VW2MoSe8 (P3m1)

This crystal was modelled from NbW2MoSe8 (P3m1; itself made from WSe2 by substitution) by replacing Nb by V.

Method
We optimised the atoms and lattice with plane-wave PBE+D3(BJ) in VASP, keeping the symmetry. We then ran LDA (Quantum ESPRESSO) on the result.

Computing times, on virtual CPUs of a shared server
Method | k-points | One run
PBE+D3(BJ) (VASP) | 11×11×1 | not given
LDA (Quantum ESPRESSO) | 11×11×1 | 6.9 min on 6 CPUs
One run is the wall time to compute the 12-atom cell from scratch, at fixed geometry with those k-points, plus any analysis of its bands, orbitals and charges, which differs between methods.

The density of states is a broadened average over interpolated bands, and can be 20% or more from the value at the Fermi level itself. The spins were started parallel, and another order may lie lower.

Structure
The crystal is trigonal (P3m1). Its primitive cell in extended XYZ format, in Å:
12
Lattice="-1.6413 2.8428 0 3.2826 0 0 0 0 -25.3007" pbc="T T T"
Se 1.641 0.948 -14.084
Se 0 0 -20.444
Se 1.641 0.948 -17.431
Se 0 0 -23.814
Se 1.641 0.948 -1.53
Se 0 0 -7.904
Se 1.641 0.948 -4.9
Se 0 0 -11.095
V 1.641 0.948 -9.5
Mo 0 0 -15.758
W 1.641 0.948 -22.129
W 0 0 -3.215

Properties
Property | PBE+D3(BJ) | LDA
Formation energy (eV/atom) | −0.620 | n/a
Spin moment per atom (μB) | 0.07 | 0.01
Volume per atom (Å³) | 19.68 | n/a
Density of states within 0.4 eV of E_F (states/eV per atom) | 0.17 | 0.24

It has no band gap in PBE+D3(BJ).